Tetragonal LaZn4Ag2 from first principles

LaZn4Ag2 was built from LaPd4Ag2 (I4/mmm) by replacing Pd by Zn.

How was it computed?
Our DFT code relaxed the cell in r2SCAN, with our DFT code's soft PAW datasets, plane waves to 500 eV, Gaussian smearing of 0.1 eV. A copy was also relaxed with PBEsol (our DFT code) and the machine-learned potential PET-OMAD-S.

Computing times, on virtual CPUs of a shared AMD EPYC server
Method | k-points | One run
r2SCAN (our DFT code) | 9×9×9 | 52 s on 1 CPU
PBEsol (our DFT code) | 9×9×9 | 35 s on 1 CPU
mBEEF (VASP) | 9×9×9 | not given
SCAN (GPAW) | 9×9×9 | not given
HSE06 (our DFT code) | 7×7×7 | 39 s on 6 CPUs
HSEsol+SOC (our DFT code) | 7×7×7 | 2.4 min on 16 CPUs
PET-OMAD-S | n/a | under 1 s on 1 CPU
One run is the wall time to compute the 7-atom cell from scratch, at fixed geometry with those k-points, plus any analysis of its bands, orbitals and charges, which differs between methods.

The resistivity is only the part that phonons cause in a perfect, ordered crystal, by the Boltzmann equation with harmonic phonons and no thermal expansion. In tests, half of 74 compounds measured 1.1 to 2 times r2SCAN's value, or 1.2 to 2.1 times PBEsol's, in part from their defects. A quarter measured more, carbides often several times as much, and a few about a third less than was computed. The mean over directions is the inverse of the mean conductivity, and is near a polycrystal's value.

What does the calculation predict?
Method | Formation energy (eV/atom) | Volume per atom (Å³) | Resistivity from phonons at 300 K (mean over directions), in μΩ cm | Bulk modulus (GPa)
r2SCAN | −0.245 | 18.06 | 21.0 | n/a
PBEsol | −0.247 | 17.53 | 18.8 | 91
PET-OMAD-S | −0.247 | 17.50 | n/a | 83

It has no band gap in r2SCAN. It has none in HSE06 or HSEsol+SOC either.

What is known of its stability?
At 0 K, r2SCAN finds no imaginary vibration in a supercell of 56 atoms.

Where are the atoms?
data_LaZn4Ag2
_symmetry_space_group_name_H-M 'I4/mmm'
_symmetry_Int_Tables_number 139
_cell_length_a 6.83
_cell_length_b 6.83
_cell_length_c 5.421
_cell_angle_alpha 90
_cell_angle_beta 90
_cell_angle_gamma 90
loop_
_atom_site_label
_atom_site_fract_x
_atom_site_fract_y
_atom_site_fract_z
Zn1 0.313 0.313 0
Ag1 0 0.5 0.25
La1 0 0 0